Relaxed structures: Ca3NCl3

Hydrostatic pressure was applied to Ca3NCl3. The atoms and the lattice relaxed at each pressure.

Ca3NCl3 (Pm-3m), unstable to distortion according to a learned potential, relaxed in PBEsol (ABINIT):
{"group": "Pm-3m", "cell": {"a": 5.321}, "sites": [["Ca", "3c", 0, 0.5, 0.5], ["Cl", "3d", 0, 0, 0.5], ["N", "1b", 0.5, 0.5, 0.5]]}

Ca3NCl3 (Pm-3m), at 0.5 GPa, relaxed in PBEsol (ABINIT):
{"group": "Pm-3m", "cell": {"a": 5.305}, "sites": [["Ca", "3c", 0, 0.5, 0.5], ["Cl", "3d", 0, 0, 0.5], ["N", "1b", 0.5, 0.5, 0.5]]}

Ca3NCl3 (Pm-3m), at 1 GPa, relaxed in PBEsol (ABINIT):
{"group": "Pm-3m", "cell": {"a": 5.29}, "sites": [["Ca", "3c", 0, 0.5, 0.5], ["Cl", "3d", 0, 0, 0.5], ["N", "1b", 0.5, 0.5, 0.5]]}

Ca3NCl3 (Pm-3m), at 2 GPa, relaxed in PBEsol (ABINIT):
{"group": "Pm-3m", "cell": {"a": 5.262}, "sites": [["Ca", "3c", 0, 0.5, 0.5], ["Cl", "3d", 0, 0, 0.5], ["N", "1b", 0.5, 0.5, 0.5]]}
